Relaxed structures: Co2ZnSn

Biaxial strain was applied to Co2ZnSn in the (110) plane. Positive strain is tensile. The atoms and the rest of the lattice relaxed, so that the only stress is the imposed one.

Co2ZnSn (Fm-3m), spin-polarized, relaxed in PBEsol:
{"group": "Fm-3m", "cell": {"a": 5.91}, "sites": [["Co", "8c", 0.25, 0.25, 0.25], ["Sn", "4b", 0, 0, 0.5], ["Zn", "4a", 0, 0, 0]]}

Co2ZnSn (Fm-3m), spin-polarized, relaxed in HSE06 (doubtful):
{"group": "Fm-3m", "cell": {"a": 6.239}, "sites": [["Co", "8c", 0.25, 0.25, 0.25], ["Sn", "4b", 0, 0, 0.5], ["Zn", "4a", 0, 0, 0]]}

Co2ZnSn (Fm-3m), +0.8% biaxial strain in the (110) plane, spin-polarized, relaxed in r2SCAN:
{"group": "Immm", "cell": {"a": 4.187, "b": 4.244, "c": 6.003}, "sites": [["Co", "4j", 0, 0.5, 0.251], ["Sn", "2c", 0, 0, 0.5], ["Zn", "2a", 0, 0, 0]]}

Co2ZnSn (Fm-3m), +0.8% biaxial strain in the (110) plane, spin-polarized, relaxed in PBEsol:
{"group": "Immm", "cell": {"a": 4.15, "b": 4.213, "c": 5.958}, "sites": [["Co", "4j", 0, 0.5, 0.2511], ["Sn", "2c", 0, 0, 0.5], ["Zn", "2a", 0, 0, 0]]}

Co2ZnSn (Fm-3m), +0.8% biaxial strain in the (110) plane, spin-polarized, relaxed in HSE06 (doubtful):
{"group": "Immm", "cell": {"a": 4.387, "b": 4.447, "c": 6.289}, "sites": [["Co", "4j", 0, 0.5, 0.2511], ["Sn", "2c", 0, 0, 0.5], ["Zn", "2a", 0, 0, 0]]}

Co2ZnSn (Fm-3m), +1.6% biaxial strain in the (110) plane, spin-polarized, relaxed in r2SCAN:
{"group": "Immm", "cell": {"a": 4.163, "b": 4.278, "c": 6.05}, "sites": [["Co", "4j", 0, 0.5, 0.2521], ["Sn", "2c", 0, 0, 0.5], ["Zn", "2a", 0, 0, 0]]}

Co2ZnSn (Fm-3m), +1.6% biaxial strain in the (110) plane, spin-polarized, relaxed in PBEsol:
{"group": "Immm", "cell": {"a": 4.122, "b": 4.246, "c": 6.005}, "sites": [["Co", "4j", 0, 0.5, 0.2522], ["Sn", "2c", 0, 0, 0.5], ["Zn", "2a", 0, 0, 0]]}

Co2ZnSn (Fm-3m), +1.6% biaxial strain in the (110) plane, spin-polarized, relaxed in HSE06 (doubtful):
{"group": "Immm", "cell": {"a": 4.362, "b": 4.482, "c": 6.339}, "sites": [["Co", "4j", 0, 0.5, 0.2522], ["Sn", "2c", 0, 0, 0.5], ["Zn", "2a", 0, 0, 0]]}

Co2ZnSn (Fm-3m), +2.4% biaxial strain in the (110) plane, spin-polarized, relaxed in r2SCAN:
{"group": "Immm", "cell": {"a": 4.139, "b": 4.312, "c": 6.098}, "sites": [["Co", "4j", 0, 0.5, 0.2532], ["Sn", "2c", 0, 0, 0.5], ["Zn", "2a", 0, 0, 0]]}

Co2ZnSn (Fm-3m), +2.4% biaxial strain in the (110) plane, spin-polarized, relaxed in PBEsol:
{"group": "Immm", "cell": {"a": 4.094, "b": 4.28, "c": 6.052}, "sites": [["Co", "4j", 0, 0.5, 0.2533], ["Sn", "2c", 0, 0, 0.5], ["Zn", "2a", 0, 0, 0]]}

Co2ZnSn (Fm-3m), +2.4% biaxial strain in the (110) plane, spin-polarized, relaxed in HSE06 (doubtful):
{"group": "Immm", "cell": {"a": 4.348, "b": 4.518, "c": 6.389}, "sites": [["Co", "4j", 0, 0.5, 0.2534], ["Sn", "2c", 0, 0, 0.5], ["Zn", "2a", 0, 0, 0]]}

Co2ZnSn (Fm-3m), +2.4% biaxial strain in the (110) plane, other dimensions held, spin-polarized, relaxed in r2SCAN:
{"group": "Immm", "cell": {"a": 4.211, "b": 4.312, "c": 6.098}, "sites": [["Co", "4j", 0, 0.5, 0.2519], ["Sn", "2c", 0, 0, 0.5], ["Zn", "2a", 0, 0, 0]]}

Co2ZnSn (Fm-3m), +2.4% biaxial strain in the (110) plane, other dimensions held, spin-polarized, relaxed in PBEsol:
{"group": "Immm", "cell": {"a": 4.179, "b": 4.28, "c": 6.052}, "sites": [["Co", "4j", 0, 0.5, 0.2518], ["Sn", "2c", 0, 0, 0.5], ["Zn", "2a", 0, 0, 0]]}

Co2ZnSn (Fm-3m), +2.4% biaxial strain in the (110) plane, other dimensions held, spin-polarized, relaxed in HSE06 (doubtful):
{"group": "Immm", "cell": {"a": 4.412, "b": 4.518, "c": 6.389}, "sites": [["Co", "4j", 0, 0.5, 0.2521], ["Sn", "2c", 0, 0, 0.5], ["Zn", "2a", 0, 0, 0]]}
